Relaxed structures: ThCuAsO

Films of ThCuAsO with (100) faces were cut to different thicknesses. Each has the bulk's composition, and bare surfaces. The in-plane lattice was held at the bulk's, and all atoms relaxed.

ThCuAsO (P4/nmm), relaxed in SG4 (VASP):
{"group": "P4/nmm", "origin": 2, "cell": {"a": 3.941, "c": 8.264}, "sites": [["As", "2c", 0.25, 0.25, 0.1775], ["Cu", "2a", 0.25, 0.75, 0], ["O", "2b", 0.25, 0.75, 0.5], ["Th", "2c", 0.25, 0.25, 0.6626]]}

The (100) surface of ThCuAsO (P4/nmm), 3.9 Å film, relaxed in r2SCAN (VASP):
8
Lattice="3.9643 0 0 0 8.466 0 0 0 14.9721" pbc="T T F"
As 1.982 7.336 6.062
Cu 0 0.121 6.678
O 0 3.732 6.661
Th 1.982 2.692 7.284
Th 0 5.774 7.688
O 1.982 4.734 8.311
Cu 1.982 8.345 8.294
As 0 1.13 8.91

The (100) surface of ThCuAsO (P4/nmm), 3.9 Å film, relaxed in PBEsol (VASP):
8
Lattice="3.9439 0 0 0 8.2942 0 0 0 14.9721" pbc="T T F"
As 1.972 7.234 6.043
Cu 0 0.166 6.655
O 0 3.654 6.668
Th 1.972 2.616 7.255
Th 0 5.678 7.718
O 1.972 4.64 8.304
Cu 1.972 8.128 8.317
As 0 1.06 8.93

The (100) surface of ThCuAsO (P4/nmm), 3.9 Å film, relaxed in SG4 (VASP):
8
Lattice="3.9413 0 0 0 8.264 0 0 0 14.9721" pbc="T T F"
As 1.971 7.204 6.043
Cu 0 0.168 6.651
O 0 3.645 6.661
Th 1.971 2.605 7.253
Th 0 5.659 7.719
O 1.971 4.619 8.311
Cu 1.971 8.096 8.321
As 0 1.06 8.929

The (100) surface of ThCuAsO (P4/nmm), 5.9 Å film, relaxed in r2SCAN (VASP):
12
Lattice="3.9643 0 0 0 8.466 0 0 0 16.9443" pbc="T T F"
O 0 3.94 6.356
As 1.982 7.083 6.363
Th 1.982 2.996 6.627
Cu 0 8.352 6.781
As 0 1.594 8.472
O 1.982 4.345 8.472
Th 0 5.814 8.472
Cu 1.982 8.361 8.472
Cu 0 8.352 10.164
Th 1.982 2.996 10.317
O 0 3.94 10.588
As 1.982 7.083 10.581

The (100) surface of ThCuAsO (P4/nmm), 5.9 Å film, relaxed in PBEsol (VASP):
12
Lattice="3.9439 0 0 0 8.2942 0 0 0 16.9443" pbc="T T F"
As 1.972 6.943 6.341
O 0 3.899 6.435
Th 1.972 2.906 6.639
Cu 0 8.207 6.739
As 0 1.54 8.472
O 1.972 4.252 8.472
Th 0 5.66 8.472
Cu 1.972 8.179 8.472
Cu 0 8.207 10.205
Th 1.972 2.906 10.305
O 0 3.899 10.509
As 1.972 6.943 10.604

The (100) surface of ThCuAsO (P4/nmm), 5.9 Å film, relaxed in SG4 (VASP):
12
Lattice="3.9413 0 0 0 8.264 0 0 0 16.9443" pbc="T T F"
As 1.971 6.909 6.349
O 0 3.874 6.408
Th 1.971 2.893 6.638
Cu 0 8.183 6.735
As 0 1.541 8.472
O 1.971 4.233 8.472
Th 0 5.646 8.472
Cu 1.971 8.169 8.472
Cu 0 8.183 10.209
Th 1.971 2.893 10.307
O 0 3.874 10.537
As 1.971 6.909 10.595

The (100) surface of ThCuAsO (P4/nmm), 7.9 Å film, relaxed in r2SCAN (VASP):
16
Lattice="3.9643 0 0 0 8.466 0 0 0 18.9164" pbc="T T F"
O 0 3.844 6.445
As 1.982 7.189 6.351
Th 1.982 2.757 6.747
Cu 0 8.375 6.866
Th 0 5.588 8.204
O 1.982 4.258 8.389
Cu 1.982 8.43 8.508
As 0 1.573 8.611
As 1.982 6.893 10.305
Cu 0 0.036 10.409
O 0 4.208 10.527
Th 1.982 2.878 10.713
Cu 1.982 0.091 12.05
Th 0 5.709 12.169
O 1.982 4.622 12.472
As 0 1.277 12.566

The (100) surface of ThCuAsO (P4/nmm), 7.9 Å film, relaxed in PBEsol (VASP):
16
Lattice="3.9439 0 0 0 8.2942 0 0 0 18.9164" pbc="T T F"
As 1.972 7.075 6.342
O 0 3.784 6.463
Th 1.972 2.687 6.744
Cu 0 8.255 6.847
Th 0 5.482 8.233
O 1.972 4.169 8.405
Cu 1.972 8.283 8.511
As 0 1.558 8.631
As 1.972 6.737 10.285
Cu 0 0.011 10.405
O 0 4.126 10.511
Th 1.972 2.812 10.683
Cu 1.972 0.039 12.069
Th 0 5.607 12.172
O 1.972 4.51 12.453
As 0 1.219 12.574

The (100) surface of ThCuAsO (P4/nmm), 7.9 Å film, relaxed in SG4 (VASP):
16
Lattice="3.9413 0 0 0 8.264 0 0 0 18.9164" pbc="T T F"
As 1.971 7.05 6.347
O 0 3.773 6.454
Th 1.971 2.681 6.741
Cu 0 8.232 6.848
Th 0 5.467 8.239
O 1.971 4.154 8.404
Cu 1.971 8.262 8.519
As 0 1.561 8.632
As 1.971 6.703 10.284
Cu 0 0.002 10.398
O 0 4.11 10.513
Th 1.971 2.797 10.678
Cu 1.971 0.032 12.069
Th 0 5.583 12.175
O 1.971 4.491 12.462
As 0 1.214 12.569
